Relaxed structures: Sn2Ge3S2Se3

A uniaxial stress strained Sn2Ge3S2Se3 along [0001]. Positive strain is tensile. Indices refer to the conventional cell of the ordered crystal (R3m). The atoms and the rest of the lattice relaxed, so that the only stress is the imposed one.

Sn2Ge3S2Se3 (R3m), relaxed in r2SCAN+rVV10 (our DFT code):
{"group": "R3m", "cell": {"a": 3.954, "c": 52.351}, "sites": [["Ge", "3a", 0, 0, 0.1974], ["Ge", "3a", 0, 0, 0.4063], ["Ge", "3a", 0, 0, 0.8043], ["S", "3a", 0, 0, 0.4937], ["S", "3a", 0, 0, 0.7025], ["Se", "3a", 0, 0, 0.0987], ["Se", "3a", 0, 0, 0.298], ["Se", "3a", 0, 0, 0.8898], ["Sn", "3a", 0, 0, 0.0085], ["Sn", "3a", 0, 0, 0.6008]]}

Sn2Ge3S2Se3 (R3m), relaxed in HSE06 (our DFT code):
{"group": "R3m", "cell": {"a": 3.964, "c": 53.217}, "sites": [["Ge", "3a", 0, 0, 0.1976], ["Ge", "3a", 0, 0, 0.4066], ["Ge", "3a", 0, 0, 0.8045], ["S", "3a", 0, 0, 0.4935], ["S", "3a", 0, 0, 0.7022], ["Se", "3a", 0, 0, 0.0985], ["Se", "3a", 0, 0, 0.2976], ["Se", "3a", 0, 0, 0.8896], ["Sn", "3a", 0, 0, 0.0088], ["Sn", "3a", 0, 0, 0.6011]]}

Sn2Ge3S2Se3 (R3m), relaxed in HSEsol (our DFT code):
{"group": "R3m", "cell": {"a": 3.936, "c": 51.171}, "sites": [["Ge", "3a", 0, 0, 0.196], ["Ge", "3a", 0, 0, 0.5941], ["Ge", "3a", 0, 0, 0.8031], ["S", "3a", 0, 0, 0.297], ["S", "3a", 0, 0, 0.5058], ["Se", "3a", 0, 0, 0.1098], ["Se", "3a", 0, 0, 0.7016], ["Se", "3a", 0, 0, 0.9009], ["Sn", "3a", 0, 0, 0.3996], ["Sn", "3a", 0, 0, 0.9918]]}

Sn2Ge3S2Se3 (R3m), relaxed in LDA (CP2K) (doubtful: it relaxed to a cell whose proportions differ from the given one's by over 8%):
{"group": "R3m", "cell": {"a": 3.923, "c": 49.744}, "sites": [["Ge", "3a", 0, 0, 0.1966], ["Ge", "3a", 0, 0, 0.5949], ["Ge", "3a", 0, 0, 0.8038], ["S", "3a", 0, 0, 0.2962], ["S", "3a", 0, 0, 0.5051], ["Se", "3a", 0, 0, 0.1092], ["Se", "3a", 0, 0, 0.7009], ["Se", "3a", 0, 0, 0.9003], ["Sn", "3a", 0, 0, 0.4004], ["Sn", "3a", 0, 0, 0.9926]]}

Sn2Ge3S2Se3 (R3m), -0.75% uniaxial strain along [0001], relaxed in r2SCAN (our DFT code):
{"group": "R3m", "cell": {"a": 3.958, "c": 54.089}, "sites": [["Ge", "3a", 0, 0, 0.1953], ["Ge", "3a", 0, 0, 0.593], ["Ge", "3a", 0, 0, 0.8021], ["S", "3a", 0, 0, 0.2981], ["S", "3a", 0, 0, 0.507], ["Se", "3a", 0, 0, 0.1109], ["Se", "3a", 0, 0, 0.7027], ["Se", "3a", 0, 0, 0.9018], ["Sn", "3a", 0, 0, 0.3985], ["Sn", "3a", 0, 0, 0.9908]]}

Sn2Ge3S2Se3 (R3m), -0.75% uniaxial strain along [0001], relaxed in PBEsol (our DFT code) (doubtful: it relaxed to a cell whose proportions differ from the given one's by over 8%):
{"group": "R3m", "cell": {"a": 3.966, "c": 49.441}, "sites": [["Ge", "3a", 0, 0, 0.1971], ["Ge", "3a", 0, 0, 0.5954], ["Ge", "3a", 0, 0, 0.8046], ["S", "3a", 0, 0, 0.2955], ["S", "3a", 0, 0, 0.5045], ["Se", "3a", 0, 0, 0.1089], ["Se", "3a", 0, 0, 0.7003], ["Se", "3a", 0, 0, 0.8997], ["Sn", "3a", 0, 0, 0.4011], ["Sn", "3a", 0, 0, 0.9929]]}

Sn2Ge3S2Se3 (R3m), -0.75% uniaxial strain along [0001], relaxed in r2SCAN+rVV10 (our DFT code):
{"group": "R3m", "cell": {"a": 3.96, "c": 51.963}, "sites": [["Ge", "3a", 0, 0, 0.1973], ["Ge", "3a", 0, 0, 0.4062], ["Ge", "3a", 0, 0, 0.8042], ["S", "3a", 0, 0, 0.4939], ["S", "3a", 0, 0, 0.7026], ["Se", "3a", 0, 0, 0.0988], ["Se", "3a", 0, 0, 0.2981], ["Se", "3a", 0, 0, 0.89], ["Sn", "3a", 0, 0, 0.0083], ["Sn", "3a", 0, 0, 0.6007]]}

Sn2Ge3S2Se3 (R3m), -0.75% uniaxial strain along [0001], relaxed in HSE06 (our DFT code):
{"group": "R3m", "cell": {"a": 3.97, "c": 52.83}, "sites": [["Ge", "3a", 0, 0, 0.1976], ["Ge", "3a", 0, 0, 0.4064], ["Ge", "3a", 0, 0, 0.8045], ["S", "3a", 0, 0, 0.4936], ["S", "3a", 0, 0, 0.7022], ["Se", "3a", 0, 0, 0.0985], ["Se", "3a", 0, 0, 0.2977], ["Se", "3a", 0, 0, 0.8898], ["Sn", "3a", 0, 0, 0.0086], ["Sn", "3a", 0, 0, 0.6011]]}

Sn2Ge3S2Se3 (R3m), -0.75% uniaxial strain along [0001], relaxed in HSEsol (our DFT code):
{"group": "R3m", "cell": {"a": 3.943, "c": 50.822}, "sites": [["Ge", "3a", 0, 0, 0.1968], ["Ge", "3a", 0, 0, 0.4058], ["Ge", "3a", 0, 0, 0.8039], ["S", "3a", 0, 0, 0.4943], ["S", "3a", 0, 0, 0.7031], ["Se", "3a", 0, 0, 0.0991], ["Se", "3a", 0, 0, 0.2985], ["Se", "3a", 0, 0, 0.8903], ["Sn", "3a", 0, 0, 0.008], ["Sn", "3a", 0, 0, 0.6002]]}

Sn2Ge3S2Se3 (R3m), -0.75% uniaxial strain along [0001], relaxed in LDA (CP2K) (doubtful: it relaxed to a cell whose proportions differ from the given one's by over 8%):
{"group": "R3m", "cell": {"a": 3.931, "c": 49.326}, "sites": [["Ge", "3a", 0, 0, 0.1968], ["Ge", "3a", 0, 0, 0.5951], ["Ge", "3a", 0, 0, 0.8039], ["S", "3a", 0, 0, 0.2961], ["S", "3a", 0, 0, 0.5049], ["Se", "3a", 0, 0, 0.109], ["Se", "3a", 0, 0, 0.7007], ["Se", "3a", 0, 0, 0.9002], ["Sn", "3a", 0, 0, 0.4006], ["Sn", "3a", 0, 0, 0.9927]]}

Sn2Ge3S2Se3 (R3m), -1.5% uniaxial strain along [0001], relaxed in r2SCAN (our DFT code):
{"group": "R3m", "cell": {"a": 3.964, "c": 53.68}, "sites": [["Ge", "3a", 0, 0, 0.1978], ["Ge", "3a", 0, 0, 0.4069], ["Ge", "3a", 0, 0, 0.8047], ["S", "3a", 0, 0, 0.4932], ["S", "3a", 0, 0, 0.702], ["Se", "3a", 0, 0, 0.0983], ["Se", "3a", 0, 0, 0.2974], ["Se", "3a", 0, 0, 0.8893], ["Sn", "3a", 0, 0, 0.009], ["Sn", "3a", 0, 0, 0.6014]]}

Sn2Ge3S2Se3 (R3m), -1.5% uniaxial strain along [0001], relaxed in PBEsol (our DFT code) (doubtful: it relaxed to a cell whose proportions differ from the given one's by over 8%):
{"group": "R3m", "cell": {"a": 3.974, "c": 49.067}, "sites": [["Ge", "3a", 0, 0, 0.1953], ["Ge", "3a", 0, 0, 0.4045], ["Ge", "3a", 0, 0, 0.8028], ["S", "3a", 0, 0, 0.4956], ["S", "3a", 0, 0, 0.7047], ["Se", "3a", 0, 0, 0.1004], ["Se", "3a", 0, 0, 0.2999], ["Se", "3a", 0, 0, 0.8912], ["Sn", "3a", 0, 0, 0.0069], ["Sn", "3a", 0, 0, 0.5987]]}

Sn2Ge3S2Se3 (R3m), -1.5% uniaxial strain along [0001], relaxed in r2SCAN+rVV10 (our DFT code):
{"group": "R3m", "cell": {"a": 3.967, "c": 51.571}, "sites": [["Ge", "3a", 0, 0, 0.1959], ["Ge", "3a", 0, 0, 0.5939], ["Ge", "3a", 0, 0, 0.8028], ["S", "3a", 0, 0, 0.2974], ["S", "3a", 0, 0, 0.506], ["Se", "3a", 0, 0, 0.1099], ["Se", "3a", 0, 0, 0.7018], ["Se", "3a", 0, 0, 0.9011], ["Sn", "3a", 0, 0, 0.3995], ["Sn", "3a", 0, 0, 0.9918]]}

Sn2Ge3S2Se3 (R3m), -1.5% uniaxial strain along [0001], relaxed in HSE06 (our DFT code):
{"group": "R3m", "cell": {"a": 3.977, "c": 52.431}, "sites": [["Ge", "3a", 0, 0, 0.1976], ["Ge", "3a", 0, 0, 0.4063], ["Ge", "3a", 0, 0, 0.8044], ["S", "3a", 0, 0, 0.4937], ["S", "3a", 0, 0, 0.7022], ["Se", "3a", 0, 0, 0.0986], ["Se", "3a", 0, 0, 0.2979], ["Se", "3a", 0, 0, 0.8899], ["Sn", "3a", 0, 0, 0.0085], ["Sn", "3a", 0, 0, 0.6009]]}

Sn2Ge3S2Se3 (R3m), -1.5% uniaxial strain along [0001], relaxed in HSEsol (our DFT code):
{"group": "R3m", "cell": {"a": 3.95, "c": 50.438}, "sites": [["Ge", "3a", 0, 0, 0.1967], ["Ge", "3a", 0, 0, 0.4057], ["Ge", "3a", 0, 0, 0.8038], ["S", "3a", 0, 0, 0.4944], ["S", "3a", 0, 0, 0.7031], ["Se", "3a", 0, 0, 0.0992], ["Se", "3a", 0, 0, 0.2986], ["Se", "3a", 0, 0, 0.8904], ["Sn", "3a", 0, 0, 0.0079], ["Sn", "3a", 0, 0, 0.6001]]}

Sn2Ge3S2Se3 (R3m), -1.5% uniaxial strain along [0001], relaxed in LDA (CP2K) (doubtful: it relaxed to a cell whose proportions differ from the given one's by over 8%):
{"group": "R3m", "cell": {"a": 3.939, "c": 48.953}, "sites": [["Ge", "3a", 0, 0, 0.1959], ["Ge", "3a", 0, 0, 0.4048], ["Ge", "3a", 0, 0, 0.8031], ["S", "3a", 0, 0, 0.4952], ["S", "3a", 0, 0, 0.704], ["Se", "3a", 0, 0, 0.1], ["Se", "3a", 0, 0, 0.2994], ["Se", "3a", 0, 0, 0.8911], ["Sn", "3a", 0, 0, 0.0071], ["Sn", "3a", 0, 0, 0.5993]]}

Sn2Ge3S2Se3 (R3m), -2.25% uniaxial strain along [0001], relaxed in r2SCAN (our DFT code) (doubtful):
{"group": "R3m", "cell": {"a": 3.971, "c": 53.272}, "sites": [["Ge", "3a", 0, 0, 0.1978], ["Ge", "3a", 0, 0, 0.4067], ["Ge", "3a", 0, 0, 0.8046], ["S", "3a", 0, 0, 0.4933], ["S", "3a", 0, 0, 0.702], ["Se", "3a", 0, 0, 0.0983], ["Se", "3a", 0, 0, 0.2976], ["Se", "3a", 0, 0, 0.8895], ["Sn", "3a", 0, 0, 0.0089], ["Sn", "3a", 0, 0, 0.6013]]}

Sn2Ge3S2Se3 (R3m), -2.25% uniaxial strain along [0001], relaxed in PBEsol (our DFT code) (doubtful: it relaxed to a cell whose proportions differ from the given one's by over 8%):
{"group": "R3m", "cell": {"a": 3.983, "c": 48.694}, "sites": [["Ge", "3a", 0, 0, 0.195], ["Ge", "3a", 0, 0, 0.4043], ["Ge", "3a", 0, 0, 0.8026], ["S", "3a", 0, 0, 0.4959], ["S", "3a", 0, 0, 0.7049], ["Se", "3a", 0, 0, 0.1006], ["Se", "3a", 0, 0, 0.3001], ["Se", "3a", 0, 0, 0.8914], ["Sn", "3a", 0, 0, 0.0067], ["Sn", "3a", 0, 0, 0.5985]]}

Sn2Ge3S2Se3 (R3m), -2.25% uniaxial strain along [0001], relaxed in r2SCAN+rVV10 (our DFT code):
{"group": "R3m", "cell": {"a": 3.974, "c": 51.178}, "sites": [["Ge", "3a", 0, 0, 0.196], ["Ge", "3a", 0, 0, 0.5941], ["Ge", "3a", 0, 0, 0.8029], ["S", "3a", 0, 0, 0.2973], ["S", "3a", 0, 0, 0.5059], ["Se", "3a", 0, 0, 0.1097], ["Se", "3a", 0, 0, 0.7016], ["Se", "3a", 0, 0, 0.901], ["Sn", "3a", 0, 0, 0.3996], ["Sn", "3a", 0, 0, 0.992]]}

Sn2Ge3S2Se3 (R3m), -2.25% uniaxial strain along [0001], relaxed in HSE06 (our DFT code):
{"group": "R3m", "cell": {"a": 3.984, "c": 52.032}, "sites": [["Ge", "3a", 0, 0, 0.1957], ["Ge", "3a", 0, 0, 0.5938], ["Ge", "3a", 0, 0, 0.8026], ["S", "3a", 0, 0, 0.2977], ["S", "3a", 0, 0, 0.5062], ["Se", "3a", 0, 0, 0.11], ["Se", "3a", 0, 0, 0.702], ["Se", "3a", 0, 0, 0.9014], ["Sn", "3a", 0, 0, 0.3992], ["Sn", "3a", 0, 0, 0.9916]]}

Sn2Ge3S2Se3 (R3m), -2.25% uniaxial strain along [0001], relaxed in HSEsol (our DFT code):
{"group": "R3m", "cell": {"a": 3.957, "c": 50.053}, "sites": [["Ge", "3a", 0, 0, 0.1963], ["Ge", "3a", 0, 0, 0.5945], ["Ge", "3a", 0, 0, 0.8034], ["S", "3a", 0, 0, 0.2967], ["S", "3a", 0, 0, 0.5054], ["Se", "3a", 0, 0, 0.1094], ["Se", "3a", 0, 0, 0.7012], ["Se", "3a", 0, 0, 0.9006], ["Sn", "3a", 0, 0, 0.4001], ["Sn", "3a", 0, 0, 0.9922]]}

Sn2Ge3S2Se3 (R3m), -2.25% uniaxial strain along [0001], relaxed in LDA (CP2K) (doubtful: it relaxed to a cell whose proportions differ from the given one's by over 8%):
{"group": "R3m", "cell": {"a": 3.947, "c": 48.58}, "sites": [["Ge", "3a", 0, 0, 0.197], ["Ge", "3a", 0, 0, 0.5954], ["Ge", "3a", 0, 0, 0.8043], ["S", "3a", 0, 0, 0.2958], ["S", "3a", 0, 0, 0.5046], ["Se", "3a", 0, 0, 0.1087], ["Se", "3a", 0, 0, 0.7004], ["Se", "3a", 0, 0, 0.8999], ["Sn", "3a", 0, 0, 0.4009], ["Sn", "3a", 0, 0, 0.993]]}

Sn2Ge3S2Se3 (R3m), -2.25% uniaxial strain along [0001], other dimensions held, relaxed in r2SCAN (our DFT code):
{"group": "R3m", "cell": {"a": 3.951, "c": 53.272}, "sites": [["Ge", "3a", 0, 0, 0.1955], ["Ge", "3a", 0, 0, 0.5933], ["Ge", "3a", 0, 0, 0.8023], ["S", "3a", 0, 0, 0.2978], ["S", "3a", 0, 0, 0.5067], ["Se", "3a", 0, 0, 0.1106], ["Se", "3a", 0, 0, 0.7023], ["Se", "3a", 0, 0, 0.9016], ["Sn", "3a", 0, 0, 0.3988], ["Sn", "3a", 0, 0, 0.9912]]}

Sn2Ge3S2Se3 (R3m), -2.25% uniaxial strain along [0001], other dimensions held, relaxed in PBEsol (our DFT code) (doubtful: it relaxed to a cell whose proportions differ from the given one's by over 8%):
{"group": "R3m", "cell": {"a": 3.958, "c": 48.694}, "sites": [["Ge", "3a", 0, 0, 0.1976], ["Ge", "3a", 0, 0, 0.5958], ["Ge", "3a", 0, 0, 0.8052], ["S", "3a", 0, 0, 0.2948], ["S", "3a", 0, 0, 0.504], ["Se", "3a", 0, 0, 0.1085], ["Se", "3a", 0, 0, 0.6998], ["Se", "3a", 0, 0, 0.8992], ["Sn", "3a", 0, 0, 0.4017], ["Sn", "3a", 0, 0, 0.9934]]}

Sn2Ge3S2Se3 (R3m), -2.25% uniaxial strain along [0001], other dimensions held, relaxed in r2SCAN+rVV10 (our DFT code):
{"group": "R3m", "cell": {"a": 3.954, "c": 51.178}, "sites": [["Ge", "3a", 0, 0, 0.197], ["Ge", "3a", 0, 0, 0.4058], ["Ge", "3a", 0, 0, 0.8039], ["S", "3a", 0, 0, 0.4942], ["S", "3a", 0, 0, 0.7028], ["Se", "3a", 0, 0, 0.099], ["Se", "3a", 0, 0, 0.2985], ["Se", "3a", 0, 0, 0.8903], ["Sn", "3a", 0, 0, 0.008], ["Sn", "3a", 0, 0, 0.6004]]}

Sn2Ge3S2Se3 (R3m), -2.25% uniaxial strain along [0001], other dimensions held, relaxed in HSE06 (our DFT code):
{"group": "R3m", "cell": {"a": 3.964, "c": 52.032}, "sites": [["Ge", "3a", 0, 0, 0.1973], ["Ge", "3a", 0, 0, 0.4062], ["Ge", "3a", 0, 0, 0.8042], ["S", "3a", 0, 0, 0.4939], ["S", "3a", 0, 0, 0.7025], ["Se", "3a", 0, 0, 0.0987], ["Se", "3a", 0, 0, 0.2981], ["Se", "3a", 0, 0, 0.89], ["Sn", "3a", 0, 0, 0.0083], ["Sn", "3a", 0, 0, 0.6007]]}

Sn2Ge3S2Se3 (R3m), -2.25% uniaxial strain along [0001], other dimensions held, relaxed in HSEsol (our DFT code):
{"group": "R3m", "cell": {"a": 3.936, "c": 50.053}, "sites": [["Ge", "3a", 0, 0, 0.1964], ["Ge", "3a", 0, 0, 0.4055], ["Ge", "3a", 0, 0, 0.8036], ["S", "3a", 0, 0, 0.4946], ["S", "3a", 0, 0, 0.7035], ["Se", "3a", 0, 0, 0.0995], ["Se", "3a", 0, 0, 0.2989], ["Se", "3a", 0, 0, 0.8905], ["Sn", "3a", 0, 0, 0.0077], ["Sn", "3a", 0, 0, 0.5998]]}

Sn2Ge3S2Se3 (R3m), -2.25% uniaxial strain along [0001], other dimensions held, relaxed in LDA (CP2K) (doubtful: it relaxed to a cell whose proportions differ from the given one's by over 8%):
{"group": "R3m", "cell": {"a": 3.925, "c": 48.58}, "sites": [["Ge", "3a", 0, 0, 0.1972], ["Ge", "3a", 0, 0, 0.5955], ["Ge", "3a", 0, 0, 0.8044], ["S", "3a", 0, 0, 0.2956], ["S", "3a", 0, 0, 0.5045], ["Se", "3a", 0, 0, 0.1087], ["Se", "3a", 0, 0, 0.7003], ["Se", "3a", 0, 0, 0.8997], ["Sn", "3a", 0, 0, 0.401], ["Sn", "3a", 0, 0, 0.9931]]}
